Crystal record: HfPo (Fm-3m)

This crystal was modelled from HfPo (P63/mmc) by relaxing it anew from the rocksalt structure.

We optimised the atoms and lattice with plane-wave r2SCAN in our DFT code, keeping the symmetry. We then ran the hybrid HSE06 (our DFT code) on the result. For comparison we relaxed it with PBEsol (VASP) and r2SCAN+SOC (our DFT code).

Computing times, on virtual CPUs of a shared Intel Xeon server
Method | k-points | One run
r2SCAN (our DFT code) | 11×11×11 | 66 s on 1 CPU
r2SCAN (VASP) | 11×11×11 | not given
PBEsol (VASP) | 11×11×11 | not given
OFR2 (VASP) | 11×11×11 | not given
r2SCAN+SOC (our DFT code) | 11×11×11 | 2.8 min on 1 CPU
HSE06 (our DFT code) | 9×9×9 | 81 s on 6 CPUs
HISS+SOC (our DFT code) | 9×9×9 | 7.1 min on 16 CPUs
RPA@r2SCAN (VASP) | n/a | not given
One run is the wall time to compute the 2-atom cell from scratch, at fixed geometry with those k-points, plus any analysis of its bands, orbitals and charges, which differs between methods. The RPA's time for a cell covers about twenty starts of its program, on the primitive cell and several k-meshes, which count as one run.

Spin-orbit coupling splits the 6p bands of Po by 2 eV or more, so the gaps, masses and densities of states of a method without it are rough. The Fermi velocity is from interpolated bands, which at times puts it 10 to 20% too low. HSE06 tends to make a metal's bands too wide and its moments too large, so a GGA is often nearer to measurement. The density of states is a broadened average over interpolated bands, and can be 20% or more from the value at the Fermi level itself.

data_HfPo
_symmetry_space_group_name_H-M 'Fm-3m'
_symmetry_Int_Tables_number 225
_cell_length_a 6.007
_cell_length_b 6.007
_cell_length_c 6.007
_cell_angle_alpha 90
_cell_angle_beta 90
_cell_angle_gamma 90
loop_
_atom_site_label
_atom_site_fract_x
_atom_site_fract_y
_atom_site_fract_z
Hf1 0 0 0
Po1 0 0 0.5

Formation energy (eV/atom): r2SCAN gives 0.282, PBEsol gives 0.255, r2SCAN+SOC gives 0.422
Volume per atom (Å³): r2SCAN gives 27.09, PBEsol gives 26.28, r2SCAN+SOC gives 27.12
Density of states at E_F (states/eV per atom): r2SCAN gives 1.04, HSE06 gives 0.90, PBEsol gives 1.05, r2SCAN+SOC gives 1.03
Highest phonon at Γ (cm⁻¹): PBEsol gives 114
Mean Fermi velocity (10⁵ m/s): r2SCAN gives 5.4, HSE06 gives 6.2, PBEsol gives 5.2, r2SCAN+SOC gives 4.8

It has no band gap in r2SCAN, and the states at the Fermi level are mainly Hf d. It has none in HSE06 or HISS+SOC either.

At 0 K, PBEsol finds it unstable against strain. In r2SCAN another structure, of space group P63/mmc, lies 451 meV/atom lower. The RPA's numerical error is about 5 meV per atom in a crystal with a clear gap and 15 in one without, or at times three times that, so it doesn't resolve smaller differences. Between two structures, the frozen 4f shell of Hf can add up to 5 meV per atom for each 1% by which their volumes differ. In RPA@r2SCAN (VASP), at the r2SCAN geometry, this crystal's formation energy from the elements is 0.174 eV/atom, and another structure, of space group P63/mmc, lies 429 meV/atom lower.